Relaxed structures: NiGe

Hydrostatic pressure was applied to NiGe. The atoms and the lattice relaxed at each pressure.

NiGe (Pnma), at 3 GPa, relaxed in PBE (VASP):
{"group": "Pnma", "cell": {"a": 5.369, "b": 3.458, "c": 5.794}, "sites": [["Ge", "4c", 0.1885, 0.25, 0.4125], ["Ni", "4c", 0.0068, 0.25, 0.811]]}

NiGe (Pnma), at 6 GPa, relaxed in PBE (VASP):
{"group": "Pnma", "cell": {"a": 5.343, "b": 3.437, "c": 5.744}, "sites": [["Ge", "4c", 0.1871, 0.25, 0.4121], ["Ni", "4c", 0.0076, 0.25, 0.8122]]}

NiGe (Pnma), at 9 GPa, relaxed in PBE (VASP):
{"group": "Pnma", "cell": {"a": 5.317, "b": 3.419, "c": 5.7}, "sites": [["Ge", "4c", 0.186, 0.25, 0.4117], ["Ni", "4c", 0.0084, 0.25, 0.8132]]}
